Tetragonal WMoPt4 from first principles

The starting structure is a calculated one from the Alexandria database (agm005751295).

Our DFT code relaxed the cell in r2SCAN, with our DFT code's soft PAW datasets, plane waves to 500 eV, Gaussian smearing of 0.1 eV. That geometry also served for the hybrid HSE06 (our DFT code) and the hybrid HISS+SOC (our DFT code). A copy was also relaxed with PBEsol (our DFT code).

Computing times, on virtual CPUs of a shared AMD EPYC server
Method | k-points | One run
r2SCAN (our DFT code) | 14×14×3 | 64 s on 1 CPU
r2SCAN (VASP) | 14×14×3 | not given
PBEsol (our DFT code) | 14×14×3 | 29 s on 1 CPU
SCAN+rVV10 (VASP) | 14×14×3 | not given
r2SCAN+SOC (our DFT code) | 14×14×3 | 2.1 min on 1 CPU
HSE06 (our DFT code) | 13×13×3 | 95 s on 6 CPUs
HISS+SOC (our DFT code) | 13×13×3 | 3.3 min on 16 CPUs
One run is the wall time to compute the 6-atom cell from scratch, at fixed geometry with those k-points, plus any analysis of its bands, orbitals and charges, which differs between methods.

HSE06 tends to make a metal's bands too wide and its moments too large, so a GGA is often nearer to measurement. HISS+SOC tends to make a metal's bands too wide and its moments too large, so a GGA is often nearer to measurement. HISS is a doubly range-separated hybrid on PBE, with exact exchange only at middle range. The density of states is a broadened average over interpolated bands, and can be 20% or more from the value at the Fermi level itself.

Tetragonal, P4/mmm (No. 123), with a = 2.766 Å, c = 11.976 Å
Mo 1d (1/2, 1/2, 1/2)
W 1a (0, 0, 0)
Pt 2g (0, 0, 0.3408), 2h (1/2, 1/2, 0.1593)

Property | Method and value
Formation energy (eV/atom) | r2SCAN gives −0.327, PBEsol gives −0.342
Volume per atom (Å³) | r2SCAN gives 15.28, PBEsol gives 15.03
Bulk modulus (GPa) | PBEsol gives 290
Density of states at E_F (states/eV per atom) | r2SCAN gives 0.63, HSE06 gives 0.55, PBEsol gives 0.66, HISS+SOC gives 0.48
Shear modulus (GPa) | PBEsol gives 129
Debye temperature from elasticity (K) | PBEsol gives 346
Highest phonon at Γ (cm⁻¹) | PBEsol gives 241

It has no band gap in r2SCAN, and the states at the Fermi level are mainly Pt d and Mo d. It has none in HSE06 or HISS+SOC either. The force field EAM disagrees on the shear modulus, giving 38 GPa.

At 0 K, PBEsol finds no imaginary vibration at the zone centre, though the machine-learned potential PET-OMAD-S finds it unstable, with imaginary vibration in a supercell of 24 atoms (down to 31i cm⁻¹).